Computed properties of NiCuS2 (P-4m2)

This crystal was modelled from MnCoS2 (P-4m2) by replacing Mn by Ni, then replacing Co by Cu.

The geometry is from rVV10 (our DFT code, 420 eV cutoff) under symmetry constraints. Single-point runs followed with the hybrid HSE06 (our DFT code). Values from r2SCAN+rVV10 (our DFT code) follow a separate relaxation.

Computing times, on virtual CPUs of a shared AMD EPYC server
Method | k-points | One run
rVV10 (our DFT code) | 8×8×8 | 60 s on 1 CPU
r2SCAN+rVV10 (our DFT code) | 8×8×8 | 41 s on 1 CPU
SCAN+rVV10 (VASP) | 8×8×8 | not given
HSE06 (our DFT code) | 7×7×7 | 73 s on 8 CPUs
HISS (our DFT code) | 4×4×4 | 77 s on 2 CPUs
PBEsol+DMFT (w2dynamics) | 14×14×12 | not given
One run is the wall time to compute the 8-atom cell from scratch, at fixed geometry with those k-points, plus any analysis of its bands, orbitals and charges, which differs between methods. DMFT's k-points and times are for primitive cells, which can have fewer atoms, and one run covers its bands and all the iterations of its loop.

The properties listed below are for a state with no moment on Ni. The formation energy's elemental references include the S8 molecule. HSE06 tends to make a metal's bands too wide and its moments too large, so a GGA is often nearer to measurement. The density of states is a broadened average over interpolated bands, and can be 20% or more from the value at the Fermi level itself. The geometry comes from the rVV10 functional, which tends to make lattice constants too large, by up to about 3%.

data_NiCuS2
_symmetry_space_group_name_H-M 'P-4m2'
_symmetry_Int_Tables_number 115
_cell_length_a 3.84
_cell_length_b 3.84
_cell_length_c 4.749
_cell_angle_alpha 90
_cell_angle_beta 90
_cell_angle_gamma 90
loop_
_atom_site_label
_atom_site_fract_x
_atom_site_fract_y
_atom_site_fract_z
S1 0.5 0 0.2579
Ni1 0.5 0.5 0
Cu1 0 0 0

At 0 K, rVV10 finds it unstable, with imaginary vibration at the zone centre (down to 35i cm⁻¹).

Property | Method and value
Formation energy (eV/atom) | rVV10 gives −0.221, r2SCAN+rVV10 gives −0.257
Volume per atom (Å³) | rVV10 gives 17.51, r2SCAN+rVV10 gives 16.76
Bulk modulus (GPa) | rVV10 gives 36, r2SCAN+rVV10 gives 37
Density of states within 0.4 eV of E_F (states/eV per atom) | rVV10 gives 1.06, HSE06 gives 0.67, r2SCAN+rVV10 gives 0.93

It has no band gap in rVV10, and the states at the Fermi level are mainly S p and Ni d. It has none in HSE06 either. Local-orbital LDA in the program SIESTA disagrees on the volume per atom, giving 14.93 Å³. Dynamical mean-field theory (PBEsol+DMFT in w2dynamics; U = 9.4 eV and J = 0.98 eV on Cu d; U = 8.5 eV and J = 0.93 eV on Ni d; a static U of 3 eV on S p) describes the paramagnet at 600 K. Such results depend on U and J, and some true Mott insulators stay metals. The paramagnet is a Fermi liquid. It has a mass enhancement of 1.3 and no large unscreened d moment.